Relaxed structures: SiO2

The amount of Ir in SiO2 was varied, by putting it in place of one Si atom in cells of 48, 24 and 12 atoms. In each cell the atoms and the lattice relaxed.

Ir substituting for Si in SiO2 (I-42d), 6.25% Ir, spin-polarized, relaxed in HSE06 (our DFT code):
{"group": "I-4", "cell": {"a": 10.254, "c": 14.016}, "sites": [["Ir", "2a", 0, 0, 0], ["O", "8g", 0.0152, 0.128, 0.5642], ["O", "8g", 0.0423, 0.6209, 0.5751], ["O", "8g", 0.0437, 0.6165, 0.0598], ["O", "8g", 0.0699, 0.1635, 0.0323], ["O", "8g", 0.0865, 0.7913, 0.1872], ["O", "8g", 0.0963, 0.262, 0.7076], ["O", "8g", 0.1536, 0.31, 0.1729], ["O", "8g", 0.1599, 0.7866, 0.685], ["Si", "2b", 0, 0, 0.5], ["Si", "4f", 0, 0.5, 0.5098], ["Si", "8g", 0.023, 0.7542, 0.6335], ["Si", "8g", 0.024, 0.2649, 0.1157], ["Si", "8g", 0.2188, 0.7653, 0.2479]]}

Ir substituting for Si in SiO2 (I-42d), 6.25% Ir, spin-polarized, relaxed in PBEsol (our DFT code):
{"group": "I-4", "cell": {"a": 10.206, "c": 14.003}, "sites": [["Ir", "2d", 0, 0.5, 0.75], ["O", "8g", 0.0229, 0.3716, 0.3146], ["O", "8g", 0.0485, 0.8795, 0.3249], ["O", "8g", 0.0494, 0.8839, 0.8102], ["O", "8g", 0.0717, 0.3347, 0.7799], ["O", "8g", 0.0863, 0.705, 0.9375], ["O", "8g", 0.0965, 0.2314, 0.4586], ["O", "8g", 0.1537, 0.1868, 0.9218], ["O", "8g", 0.1599, 0.7071, 0.4347], ["Si", "2c", 0, 0.5, 0.25], ["Si", "4e", 0, 0, 0.2596], ["Si", "8g", 0.0226, 0.7459, 0.3837], ["Si", "8g", 0.023, 0.2351, 0.8651], ["Si", "8g", 0.2196, 0.7354, 0.9979]]}

Ir substituting for Si in SiO2 (I-42d), 6.25% Ir, spin-polarized, relaxed in r2SCAN (our DFT code):
{"group": "I-4", "cell": {"a": 10.144, "c": 13.954}, "sites": [["Ir", "2a", 0, 0, 0], ["O", "8g", 0.0217, 0.1284, 0.5649], ["O", "8g", 0.0478, 0.617, 0.0591], ["O", "8g", 0.048, 0.6205, 0.5759], ["O", "8g", 0.0769, 0.1643, 0.031], ["O", "8g", 0.083, 0.7957, 0.1868], ["O", "8g", 0.0943, 0.2661, 0.7103], ["O", "8g", 0.1559, 0.3162, 0.1717], ["O", "8g", 0.1628, 0.7927, 0.6844], ["Si", "2b", 0, 0, 0.5], ["Si", "4f", 0, 0.5, 0.5105], ["Si", "8g", 0.0242, 0.7547, 0.6345], ["Si", "8g", 0.0262, 0.2654, 0.1147], ["Si", "8g", 0.2167, 0.7661, 0.2472]]}

Ir substituting for Si in SiO2 (I-42d), 12.5% Ir, spin-polarized, relaxed in HSE06 (our DFT code):
{"group": "I-4", "cell": {"a": 7.06, "c": 15.499}, "sites": [["Ir", "2b", 0, 0, 0.5], ["O", "8g", 0.0597, 0.3223, 0.1905], ["O", "8g", 0.0614, 0.8289, 0.4108], ["O", "8g", 0.1076, 0.8453, 0.9414], ["O", "8g", 0.1128, 0.3553, 0.6892], ["Si", "2a", 0, 0, 0], ["Si", "2c", 0, 0.5, 0.25], ["Si", "2d", 0, 0.5, 0.75], ["Si", "8g", 0.2331, 0.2509, 0.1311]]}

Ir substituting for Si in SiO2 (I-42d), 12.5% Ir, spin-polarized, relaxed in PBEsol (our DFT code):
{"group": "I-4", "cell": {"a": 6.99, "c": 15.556}, "sites": [["Ir", "2b", 0, 0, 0.5], ["O", "8g", 0.0506, 0.8233, 0.4105], ["O", "8g", 0.0555, 0.3178, 0.1904], ["O", "8g", 0.1024, 0.3447, 0.6891], ["O", "8g", 0.1036, 0.8387, 0.9414], ["Si", "2a", 0, 0, 0], ["Si", "2c", 0, 0.5, 0.25], ["Si", "2d", 0, 0.5, 0.75], ["Si", "8g", 0.2348, 0.2534, 0.1308]]}

Ir substituting for Si in SiO2 (I-42d), 12.5% Ir, spin-polarized, relaxed in r2SCAN (our DFT code):
{"group": "I-4", "cell": {"a": 6.911, "c": 15.536}, "sites": [["Ir", "2b", 0, 0, 0.5], ["O", "8g", 0.047, 0.8181, 0.4107], ["O", "8g", 0.0528, 0.3154, 0.1907], ["O", "8g", 0.0993, 0.341, 0.6892], ["O", "8g", 0.1019, 0.8365, 0.9412], ["Si", "2a", 0, 0, 0], ["Si", "2c", 0, 0.5, 0.25], ["Si", "2d", 0, 0.5, 0.75], ["Si", "8g", 0.2343, 0.2539, 0.1311]]}

Ir substituting for Si in SiO2 (I-42d), 25% Ir, spin-polarized, relaxed in HSE06 (our DFT code):
{"group": "P-4", "cell": {"a": 4.84, "c": 8.218}, "sites": [["Ir", "1a", 0, 0, 0], ["O", "4h", 0.1171, 0.2454, 0.1651], ["O", "4h", 0.2507, 0.606, 0.3864], ["Si", "1d", 0.5, 0.5, 0.5], ["Si", "2g", 0, 0.5, 0.274]]}

Ir substituting for Si in SiO2 (I-42d), 25% Ir, spin-polarized, relaxed in PBEsol (our DFT code):
{"group": "P-4", "cell": {"a": 4.772, "c": 8.284}, "sites": [["Ir", "1a", 0, 0, 0], ["O", "4h", 0.128, 0.2432, 0.1657], ["O", "4h", 0.251, 0.618, 0.3861], ["Si", "1d", 0.5, 0.5, 0.5], ["Si", "2g", 0, 0.5, 0.2736]]}

Ir substituting for Si in SiO2 (I-42d), 25% Ir, spin-polarized, relaxed in r2SCAN (our DFT code):
{"group": "P-4", "cell": {"a": 4.713, "c": 8.285}, "sites": [["Ir", "1a", 0, 0, 0], ["O", "4h", 0.1344, 0.2451, 0.1659], ["O", "4h", 0.2507, 0.6229, 0.3866], ["Si", "1d", 0.5, 0.5, 0.5], ["Si", "2g", 0, 0.5, 0.2743]]}

Ir substituting for Si in SiO2 (I-42d), 25% Ir, spin-polarized, relaxed in LDA (GPAW):
{"group": "P-4", "cell": {"a": 4.621, "c": 8.312}, "sites": [["Ir", "1a", 0, 0, 0], ["O", "4h", 0.1405, 0.241, 0.1634], ["O", "4h", 0.2512, 0.6351, 0.3853], ["Si", "1d", 0.5, 0.5, 0.5], ["Si", "2g", 0, 0.5, 0.2722]]}
